Relaxed structures: NiAl6

Films of NiAl6 were cut with (0001), (10-10), (11-20) or (10-11) faces. Each has the bulk's composition, and bare surfaces. Indices refer to the conventional cell of the ordered crystal (R-3). On the cubic axes of the simpler crystal in which Al and Ni aren't told apart, (0001) is of the type {111}, (10-10) is of the type {541}, (11-20) is of the type {321} and (10-11) is of the type {531}. The in-plane lattice was held at the bulk's, and all atoms relaxed.

NiAl6 (R-3), relaxed in r2SCAN+rVV10:
{"group": "R-3", "cell": {"a": 7.282, "c": 6.705}, "sites": [["Al", "18f", 0.0555, 0.8157, 0.1709], ["Ni", "3b", 0, 0, 0.5]]}

The (0001) surface of NiAl6 (R-3), 11.2 Å film, relaxed in r2SCAN:
35
Lattice="7.2928 0 0 -3.6464 6.3157 0 0 0 22.0315" pbc="T T F"
Al 3.186 0.541 6.521
Al 0.485 1.499 6.549
Al 5.231 2.489 6.521
Al 2.521 3.286 6.521
Al -2.591 5.146 6.549
Al 2.106 5.987 6.549
Ni 0 4.211 6.888
Al 4.731 0.965 8.818
Al 2.117 1.737 8.818
Al -0.443 2.667 8.79
Al 4.092 3.614 8.818
Al 1.558 4.599 8.79
Al -1.115 5.365 8.79
Ni 0 0 8.861
Al 1.542 0.369 10.995
Al 6.202 1.15 10.995
Ni 3.646 2.105 11.016
Al 1.09 3.06 11.037
Al -1.542 3.841 11.037
Al 3.195 4.796 10.995
Al 0.451 5.73 11.037
Al 3.201 0.596 13.214
Al 0.442 1.543 13.241
Al 5.176 2.474 13.214
Al 2.562 3.246 13.214
Ni 0 4.211 13.171
Al -2.531 5.161 13.241
Al 2.089 5.927 13.241
Ni 0 0 15.144
Al 4.771 0.924 15.51
Al 2.061 1.721 15.51
Al -0.485 2.712 15.483
Al 4.106 3.67 15.51
Al 1.54 4.54 15.483
Al -1.055 5.38 15.483

The (0001) surface of NiAl6 (R-3), 11.2 Å film, relaxed in PBEsol:
35
Lattice="7.3073 0 0 -3.6536 6.3283 0 0 0 22.0315" pbc="T T F"
Al 3.195 0.531 6.508
Al 0.488 1.501 6.534
Al 5.25 2.501 6.508
Al 2.516 3.296 6.508
Al -2.598 5.155 6.534
Al 2.109 6.001 6.534
Ni 0 4.219 6.898
Al 4.744 0.974 8.814
Al 2.125 1.733 8.814
Al -0.433 2.665 8.787
Al 4.092 3.622 8.814
Al 1.562 4.621 8.787
Al -1.129 5.371 8.787
Ni 0 0 8.863
Al 1.543 0.376 10.996
Al 6.21 1.148 10.996
Ni 3.654 2.109 11.016
Al 1.097 3.071 11.036
Al -1.543 3.843 11.036
Al 3.208 4.804 10.996
Al 0.446 5.743 11.036
Al 3.215 0.597 13.217
Al 0.433 1.553 13.244
Al 5.183 2.486 13.217
Al 2.563 3.245 13.217
Ni 0 4.219 13.168
Al -2.525 5.177 13.244
Al 2.092 5.927 13.244
Ni 0 0 15.133
Al 4.791 0.923 15.523
Al 2.058 1.718 15.523
Al -0.488 2.717 15.498
Al 4.112 3.688 15.523
Al 1.544 4.547 15.498
Al -1.056 5.392 15.498

The (0001) surface of NiAl6 (R-3), 11.2 Å film, relaxed in r2SCAN+rVV10:
35
Lattice="7.283 0 0 -3.6415 6.3073 0 0 0 22.0315" pbc="T T F"
Al 3.18 0.54 6.519
Al 0.485 1.498 6.548
Al 5.226 2.484 6.519
Al 2.519 3.283 6.519
Al -2.587 5.138 6.548
Al 2.102 5.979 6.548
Ni 0 4.205 6.889
Al 4.723 0.962 8.819
Al 2.113 1.736 8.819
Al -0.444 2.664 8.791
Al 4.088 3.61 8.819
Al 1.556 4.591 8.791
Al -1.113 5.359 8.791
Ni 0 0 8.859
Al 1.54 0.368 10.994
Al 6.195 1.15 10.994
Ni 3.642 2.102 11.016
Al 1.088 3.055 11.037
Al -1.54 3.837 11.037
Al 3.19 4.79 10.994
Al 0.452 5.722 11.037
Al 3.195 0.595 13.212
Al 0.443 1.541 13.24
Al 5.17 2.469 13.212
Al 2.56 3.243 13.212
Ni 0 4.205 13.172
Al -2.529 5.153 13.24
Al 2.085 5.921 13.24
Ni 0 0 15.143
Al 4.764 0.922 15.512
Al 2.057 1.72 15.512
Al -0.485 2.707 15.483
Al 4.103 3.665 15.512
Al 1.54 4.534 15.483
Al -1.055 5.374 15.483

The (10-10) surface of NiAl6 (R-3), 10.5 Å film, relaxed in r2SCAN:
35
Lattice="7.2928 0 0 0 6.7139 0 0 0 23.3292" pbc="T T F"
Al 5.417 4.573 6.778
Al 6.938 0.264 7.004
Al 2.685 3.226 7.021
Al 4.494 1.159 7.518
Ni 3.517 5.544 7.932
Al 6.97 2.712 7.964
Al 1.081 5.09 8.047
Al 1.994 0.88 8.359
Al 4.248 3.45 9.097
Al 5.757 5.784 9.216
Ni 0.003 1.153 9.907
Al 1.632 3.237 9.884
Al 3.108 5.604 10.237
Al 4.719 1.207 10.438
Al 6.315 3.327 10.715
Al 0.495 5.625 10.961
Al 2.1 1.132 11.362
Ni 3.646 3.357 11.665
Al 5.193 5.582 11.967
Al 6.798 1.089 12.368
Al 0.977 3.387 12.614
Al 2.573 5.507 12.891
Al 4.185 1.11 13.092
Al 5.661 3.477 13.445
Ni 7.29 5.561 13.422
Al 1.536 0.93 14.113
Al 3.045 3.264 14.232
Al 5.298 5.834 14.97
Al 6.212 1.624 15.282
Ni 3.775 1.169 15.397
Al 0.322 4.002 15.365
Al 2.798 5.555 15.811
Al 4.608 3.488 16.308
Al 0.355 6.45 16.325
Al 1.876 2.141 16.551

The (10-10) surface of NiAl6 (R-3), 10.5 Å film, relaxed in PBEsol:
35
Lattice="7.3073 0 0 0 6.7286 0 0 0 23.3292" pbc="T T F"
Al 5.402 4.572 6.744
Al 6.959 0.254 6.989
Al 2.712 3.212 6.974
Al 4.487 1.14 7.472
Ni 3.533 5.552 7.936
Al 6.942 2.706 7.972
Al 1.098 5.065 7.99
Al 1.992 0.856 8.364
Al 4.237 3.443 9.089
Al 5.777 5.785 9.199
Ni 0.007 1.162 9.914
Al 1.618 3.24 9.876
Al 3.113 5.598 10.245
Al 4.739 1.195 10.419
Al 6.314 3.333 10.714
Al 0.491 5.642 10.95
Al 2.112 1.135 11.349
Ni 3.654 3.364 11.665
Al 5.196 5.593 11.98
Al 6.817 1.087 12.379
Al 0.994 3.395 12.615
Al 2.568 5.533 12.91
Al 4.194 1.13 13.085
Ni 7.3 5.567 13.415
Al 5.689 3.489 13.453
Al 1.53 0.944 14.131
Al 3.07 3.285 14.24
Al 5.316 5.872 14.965
Al 6.21 1.663 15.339
Ni 3.774 1.176 15.393
Al 0.365 4.023 15.357
Al 2.82 5.589 15.857
Al 0.349 6.474 16.34
Al 4.595 3.517 16.355
Al 1.905 2.157 16.586

The (10-10) surface of NiAl6 (R-3), 10.5 Å film, relaxed in r2SCAN+rVV10:
35
Lattice="7.283 0 0 0 6.7042 0 0 0 23.3292" pbc="T T F"
Al 5.412 4.578 6.774
Al 6.943 0.273 7.001
Al 2.677 3.224 7.019
Al 4.494 1.155 7.512
Ni 3.515 5.54 7.937
Al 6.957 2.716 7.972
Al 1.081 5.089 8.059
Al 2.003 0.883 8.373
Al 4.243 3.446 9.093
Al 5.755 5.777 9.214
Ni 0.003 1.15 9.908
Al 1.631 3.232 9.888
Al 3.104 5.593 10.241
Al 4.71 1.204 10.433
Al 6.305 3.322 10.717
Al 0.496 5.616 10.964
Al 2.096 1.129 11.364
Ni 3.642 3.352 11.665
Al 5.187 5.575 11.965
Al 6.787 1.088 12.365
Al 0.978 3.382 12.613
Al 2.573 5.5 12.896
Al 4.179 1.111 13.088
Al 5.652 3.472 13.441
Ni 7.28 5.554 13.421
Al 1.528 0.927 14.115
Al 3.04 3.258 14.236
Al 5.28 5.821 14.956
Al 6.202 1.615 15.27
Ni 3.768 1.164 15.392
Al 0.326 3.989 15.358
Al 2.789 5.549 15.817
Al 4.606 3.48 16.311
Al 0.34 6.431 16.328
Al 1.871 2.126 16.555

The (11-20) surface of NiAl6 (R-3), 11.0 Å film, relaxed in r2SCAN:
21
Lattice="4.7683 -0.0004 0 -1.6167 5.9286 0 0 0 23.4048" pbc="T T F"
Al 0.494 4.011 6.649
Al 2.735 2.47 6.955
Al 0.352 1.362 7.548
Ni 0.719 5.907 8.298
Al 3.141 4.762 8.405
Al 0.788 3.446 9.238
Al 3.172 2.108 9.591
Al 0.868 0.865 10.185
Al 1.615 5.506 10.65
Al -0.848 4.207 11.203
Ni 1.576 2.964 11.702
Al 4 1.721 12.202
Al 1.536 0.422 12.755
Al 2.283 5.064 13.22
Al -0.02 3.821 13.814
Al 2.363 2.482 14.166
Al 0.01 1.166 15
Ni 2.432 0.022 15.107
Al 2.8 4.566 15.857
Al 0.416 3.458 16.45
Al 2.657 1.917 16.755

The (11-20) surface of NiAl6 (R-3), 11.0 Å film, relaxed in PBEsol:
21
Lattice="4.778 0 0 -1.6195 5.9412 0 0 0 23.4048" pbc="T T F"
Al 0.692 4.066 6.667
Al 2.958 2.475 6.897
Al 0.567 1.398 7.476
Al 3.135 4.805 8.341
Ni 0.718 5.85 8.361
Al 0.752 3.44 9.263
Al 3.161 2.089 9.559
Al 0.863 0.846 10.172
Al 1.624 5.502 10.659
Al -0.862 4.21 11.217
Ni 1.579 2.971 11.702
Al 4.02 1.732 12.187
Al 1.534 0.439 12.745
Al 2.296 5.095 13.233
Al -0.003 3.852 13.846
Al 2.407 2.501 14.142
Ni 2.44 0.091 15.044
Al 0.023 1.137 15.064
Al 2.591 4.543 15.929
Al 0.2 3.466 16.508
Al 2.466 1.875 16.738

The (11-20) surface of NiAl6 (R-3), 11.0 Å film, relaxed in r2SCAN+rVV10:
21
Lattice="4.7618 -0.0006 0 -1.6147 5.9203 0 0 0 23.4048" pbc="T T F"
Al 0.478 4.008 6.647
Al 2.718 2.466 6.956
Al 0.338 1.353 7.549
Ni 0.72 5.903 8.3
Al 3.136 4.753 8.413
Al 0.787 3.441 9.235
Al 3.166 2.105 9.591
Al 0.866 0.864 10.186
Al 1.611 5.496 10.652
Al -0.845 4.201 11.204
Ni 1.574 2.96 11.702
Al 3.992 1.719 12.201
Al 1.536 0.424 12.753
Al 2.281 5.055 13.219
Al -0.019 3.814 13.813
Al 2.36 2.479 14.17
Al 0.011 1.167 14.992
Ni 2.427 0.017 15.105
Al 2.81 4.566 15.855
Al 0.429 3.454 16.449
Al 2.669 1.911 16.758

The (10-11) surface of NiAl6 (R-3), 13.8 Å film, relaxed in r2SCAN:
21
Lattice="4.7683 -0.0003 0 -0.8084 4.6993 0 0 0 26.1942" pbc="T T F"
Al 1.515 1.36 6.72
Al -0.003 3.381 7.174
Al 3.833 0.61 7.704
Ni 2.45 2.863 8.709
Al 1.7 0.263 9.223
Al 0.026 2.375 9.667
Al 3.236 4.53 10.477
Al 2.384 2.09 11.143
Al 0.807 4.207 11.846
Al -0.038 1.628 12.421
Ni 3.192 3.788 13.097
Al 2.462 1.248 13.773
Al 0.809 3.369 14.348
Al 0.04 0.787 15.051
Al 3.148 3.046 15.717
Al 2.398 0.502 16.527
Al 0.724 2.613 16.971
Ni 4.743 0.013 17.485
Al 3.359 2.266 18.49
Al 1.619 4.195 19.02
Al 0.909 1.517 19.475

The (10-11) surface of NiAl6 (R-3), 13.8 Å film, relaxed in PBEsol:
21
Lattice="4.778 0 0 -0.8097 4.7089 0 0 0 26.1942" pbc="T T F"
Al 1.54 1.389 6.719
Al -0.012 3.392 7.151
Al 3.846 0.605 7.682
Ni 2.46 2.884 8.716
Al 1.717 0.261 9.215
Al 0.03 2.377 9.645
Al 3.253 4.54 10.476
Al 2.387 2.101 11.14
Al 0.811 4.219 11.848
Al -0.041 1.634 12.419
Ni 3.199 3.796 13.097
Al 2.47 1.249 13.775
Al 0.809 3.372 14.346
Al 0.042 0.781 15.054
Al 3.144 3.052 15.718
Al 2.399 0.506 16.549
Al 0.712 2.621 16.979
Ni 3.937 4.707 17.478
Al 3.361 2.278 18.512
Al 1.632 4.199 19.043
Al 0.889 1.494 19.476

The (10-11) surface of NiAl6 (R-3), 13.8 Å film, relaxed in r2SCAN+rVV10:
21
Lattice="4.7618 -0.0004 0 -0.8074 4.6929 0 0 0 26.1942" pbc="T T F"
Al 1.515 1.358 6.715
Al -0.005 3.375 7.177
Al 3.828 0.611 7.709
Ni 2.444 2.859 8.714
Al 1.695 0.266 9.223
Al 0.025 2.374 9.672
Al 3.229 4.526 10.48
Al 2.38 2.088 11.145
Al 0.804 4.201 11.847
Al -0.038 1.626 12.423
Ni 3.188 3.783 13.097
Al 2.459 1.246 13.771
Al 0.809 3.364 14.347
Al 0.041 0.785 15.049
Al 3.146 3.039 15.715
Al 2.395 0.498 16.523
Al 0.726 2.606 16.971
Ni 4.739 0.013 17.481
Al 3.354 2.261 18.485
Al 1.618 4.19 19.017
Al 0.905 1.514 19.479
